Computed properties of W2Au10Zn3Pd (Amm2)

W2Au10Zn3Pd was modelled from WPt5Pd2 (Fmmm) by replacing Pt by Au, then replacing 75% of the Pd by Zn in an ordered pattern.

VASP relaxed the cell in r2SCAN, with PBE PAW potentials (Zn, Pd, W_sv, Au), a 450 eV cutoff, Gaussian smearing of 0.1 eV. That geometry also served for TM (VASP). A copy was also relaxed with PBEsol (VASP) and the machine-learned potential MACE-MPA-0.

Computing times, on virtual CPUs of a shared Intel Xeon server
Method | k-points | One run
r2SCAN (VASP) | 6×5×5 | not given
r2SCAN (GPAW) | 6×5×5 | 36 min on 8 CPUs
PBEsol (VASP) | 6×5×5 | not given
TM (VASP) | 6×5×5 | not given
MACE-MPA-0 | n/a | under 1 s on 1 CPU
One run is the wall time to compute the 16-atom cell from scratch, at fixed geometry with those k-points, plus any analysis of its bands, orbitals and charges, which differs between methods.

TM is Tao and Mo's meta-GGA, which comes from an expansion of the density matrix. The density of states is a broadened average over interpolated bands, and can be 20% or more from the value at the Fermi level itself.

The crystal is orthorhombic (Amm2). Its primitive cell in fractional coordinates:
a, b, c = 5.93, 6.965, 6.965 Å; α, β, γ = 113.42°, 90°, 90°
Zn 0.5 0.2534 0.7466
Zn 0.5 0.742 0.258
Zn 0 0.2452 0.7548
Pd 0 0.7604 0.2396
W 0 0.995 0.005
W 0.5 0.5004 0.4996
Au 0.5 0.0006 0.9994
Au 0 0.4998 0.5002
Au 0.2538 0.1281 0.3788
Au 0.7462 0.6212 0.8719
Au 0.7519 0.8801 0.6278
Au 0.2481 0.3722 0.1199
Au 0.2481 0.8801 0.6278
Au 0.7519 0.3722 0.1199
Au 0.7462 0.1281 0.3788
Au 0.2538 0.6212 0.8719

At 0 K, MACE-MPA-0 finds no imaginary vibration in a supercell of 32 atoms. In r2SCAN it is unstable against its elements.

Method | Formation energy (eV/atom) | Volume per atom (Å³) | Bulk modulus (GPa) | Density of states within 0.4 eV of E_F (states/eV per atom)
r2SCAN | 0.154 | 16.50 | n/a | 0.44
PBEsol | 0.114 | 16.09 | n/a | 0.49
MACE-MPA-0 | 0.169 | 16.97 | 134 | n/a
TM | n/a | n/a | n/a | 0.49

It has no band gap in r2SCAN, and the states at the Fermi level are mainly W d and Au d.